Relaxed structures: ZrMo2

In ZrMo2, one Zr atom in 8 was replaced by Sc or Nb. All runs used one cell of 24 atoms, in which the atoms and the lattice relaxed.

Sc substituting for Zr in ZrMo2 (Fd-3m), 1 in 8, relaxed in r2SCAN (VASP):
{"group": "P-43m", "cell": {"a": 7.594}, "sites": [["Mo", "4e", 0.375, 0.375, 0.625], ["Mo", "12i", 0.125, 0.125, 0.625], ["Sc", "1a", 0, 0, 0], ["Zr", "3c", 0, 0.5, 0.5], ["Zr", "4e", 0.2497, 0.2497, 0.2497]]}

Sc substituting for Zr in ZrMo2 (Fd-3m), 1 in 8, relaxed in PBEsol (Quantum ESPRESSO):
{"group": "P-43m", "cell": {"a": 7.52}, "sites": [["Mo", "4e", 0.375, 0.375, 0.625], ["Mo", "12i", 0.1249, 0.1249, 0.6252], ["Sc", "1a", 0, 0, 0], ["Zr", "3c", 0, 0.5, 0.5], ["Zr", "4e", 0.2497, 0.2497, 0.2497]]}

Nb substituting for Zr in ZrMo2 (Fd-3m), 1 in 8, relaxed in r2SCAN (VASP):
{"group": "P-43m", "cell": {"a": 7.578}, "sites": [["Mo", "4e", 0.3743, 0.3743, 0.6257], ["Mo", "12i", 0.124, 0.124, 0.6265], ["Nb", "1a", 0, 0, 0], ["Zr", "3c", 0, 0.5, 0.5], ["Zr", "4e", 0.2493, 0.2493, 0.2493]]}

Nb substituting for Zr in ZrMo2 (Fd-3m), 1 in 8, relaxed in PBEsol (Quantum ESPRESSO):
{"group": "P-43m", "cell": {"a": 7.507}, "sites": [["Mo", "4e", 0.3743, 0.3743, 0.6257], ["Mo", "12i", 0.1241, 0.1241, 0.6265], ["Nb", "1a", 0, 0, 0], ["Zr", "3c", 0, 0.5, 0.5], ["Zr", "4e", 0.2493, 0.2493, 0.2493]]}
